Relaxed structures: IrPt

The outermost plane of Ir on both faces of a (001) film of IrPt was replaced by Co, Ni or Rh. The film has 8 atoms in its cell. They relaxed, at the in-plane lattice that an earlier step gave it.

A (001) film of IrPt, about 8 Å thick, relaxed in PBEsol:
8
Lattice="3.8692 0 0 0 3.8692 0 0 0 18.8161" pbc="T T F"
Pt 1.935 1.935 6.506
Ir 0 0 6.631
Pt 1.935 0 8.45
Ir 0 1.935 8.426
Pt 0 0 10.366
Ir 1.935 1.935 10.39
Ir 1.935 0 12.185
Pt 0 1.935 12.31

A (001) film of IrPt, about 8 Å thick, with Co for the outermost Ir, spin-polarized, relaxed in PBEsol:
8
Lattice="3.8692 0 0 0 3.8692 0 0 0 18.8036" pbc="T T F"
Pt 1.935 1.935 6.586
Co 0 0 6.721
Pt 1.935 0 8.415
Ir 0 1.935 8.441
Pt 0 0 10.389
Ir 1.935 1.935 10.363
Co 1.935 0 12.083
Pt 0 1.935 12.217

A (001) film of IrPt, about 8 Å thick, with Ni for the outermost Ir, relaxed in PBEsol:
8
Lattice="3.8692 0 0 0 3.8692 0 0 0 18.8036" pbc="T T F"
Pt 1.935 1.935 6.607
Ni 0 0 6.763
Pt 1.935 0 8.437
Ir 0 1.935 8.459
Ir 1.935 1.935 10.344
Pt 0 0 10.367
Ni 1.935 0 12.041
Pt 0 1.935 12.197

A (001) film of IrPt, about 8 Å thick, with Rh for the outermost Ir, relaxed in PBEsol:
8
Lattice="3.8692 0 0 0 3.8692 0 0 0 18.8036" pbc="T T F"
Rh 0 0 6.615
Pt 1.935 1.935 6.56
Pt 1.935 0 8.447
Ir 0 1.935 8.444
Pt 0 0 10.357
Ir 1.935 1.935 10.359
Rh 1.935 0 12.189
Pt 0 1.935 12.244
